Relaxed structures: TiW6

Films of TiW6 with (110) faces were cut to different thicknesses. Each has the bulk's composition, and bare surfaces. Indices refer to the conventional cell of the ordered crystal (C2/m). On the cubic axes of the simpler crystal in which Ti and W aren't told apart, (110) is of the type {431}. The in-plane lattice was held at the bulk's, and all atoms relaxed.

The (110) surface of TiW6 (C2/m), 4.3 Å film, relaxed in PBEsol (VASP):
7
Lattice="2.744 0 0 -0.9472 9.2432 0 0 0 16.701" pbc="T T F"
W 1.592 0.754 6.78
W -0.092 3.189 7.22
W 0.912 5.66 7.685
Ti 1.797 8.173 8.35
W 0.884 1.443 9.016
W 1.889 3.914 9.481
W 0.205 6.348 9.921

The (110) surface of TiW6 (C2/m), 8.6 Å film, relaxed in PBEsol (VASP):
14
Lattice="2.744 0 0 -0.9472 9.2432 0 0 0 21.0183" pbc="T T F"
W 1.692 0.85 6.666
W -0.107 3.232 7.194
W 0.863 5.647 7.78
Ti 1.829 8.131 8.261
W 0.913 1.396 8.985
W 1.796 3.898 9.562
W -0.008 6.415 10.186
W 0.857 8.86 10.833
W 0.001 2.134 11.457
W 0.883 4.636 12.034
Ti 1.764 7.144 12.758
W 0.933 0.386 13.238
W 1.903 2.8 13.824
W 0.104 5.182 14.352

The (110) surface of TiW6 (C2/m), 13.0 Å film, relaxed in PBEsol (VASP):
21
Lattice="2.744 0 0 -0.9472 9.2432 0 0 0 25.3357" pbc="T T F"
W 1.696 0.86 6.659
W -0.103 3.233 7.196
W 0.854 5.645 7.784
Ti 1.83 8.135 8.244
W 0.902 1.411 8.98
W 1.782 3.903 9.582
W -0.006 6.415 10.176
W 0.864 8.877 10.809
W -0.025 2.139 11.456
W 0.866 4.63 12.055
Ti 1.797 7.103 12.668
W 0.931 0.332 13.281
W 1.822 2.823 13.88
W -0.015 5.328 14.527
W 0.856 7.791 15.16
W 0.015 1.059 15.754
W 0.895 3.551 16.356
Ti 1.764 6.071 17.092
W -0.004 8.56 17.551
W 1.899 1.729 18.14
W 0.101 4.102 18.677
